Relaxed structures: Ga2AlBP4

In Ga2AlBP4, a fraction x of the Ga atoms was replaced by In. Every composition used one cell of 8 atoms with 2 of these sites, and the atoms and the lattice relaxed.

Ga2AlBP4 (Cm), relaxed in PBEsol (VASP):
{"group": "Cm", "cell": {"a": 12.203, "b": 3.665, "c": 6.455, "beta": 99.42}, "sites": [["Al", "2a", 0.0001, 0, 0.9987], ["B", "2a", 0.0007, 0.5, 0.504], ["Ga", "2a", 0.246, 0, 0.7375], ["Ga", "2a", 0.2545, 0.5, 0.2657], ["P", "2a", 0.1647, 0.5, 0.5561], ["P", "2a", 0.1945, 0, 0.0646], ["P", "2a", 0.4405, 0, 0.7759], ["P", "2a", 0.4491, 0.5, 0.3475]]}

InGaAlBP4 (Cm), relaxed in PBEsol (VASP):
{"group": "Cm", "cell": {"a": 12.503, "b": 3.732, "c": 6.595, "beta": 99.22}, "sites": [["Al", "2a", 0.4979, 0.5, 0.9952], ["B", "2a", 0.0035, 0.5, 0.5129], ["Ga", "2a", 0.2458, 0, 0.7342], ["In", "2a", 0.2565, 0.5, 0.2659], ["P", "2a", 0.1631, 0.5, 0.5694], ["P", "2a", 0.1863, 0, 0.0436], ["P", "2a", 0.4374, 0, 0.7763], ["P", "2a", 0.4595, 0.5, 0.3525]]}

In2AlBP4 (Cm), relaxed in PBEsol (VASP):
{"group": "Cm", "cell": {"a": 12.877, "b": 3.821, "c": 6.684, "beta": 99.29}, "sites": [["Al", "2a", 0.4992, 0.5, 0.0036], ["B", "2a", 0.4981, 0, 0.4928], ["In", "2a", 0.2432, 0, 0.7325], ["In", "2a", 0.2516, 0.5, 0.2633], ["P", "2a", 0.0449, 0, 0.651], ["P", "2a", 0.0525, 0.5, 0.2218], ["P", "2a", 0.3161, 0.5, 0.9384], ["P", "2a", 0.3444, 0, 0.4467]]}
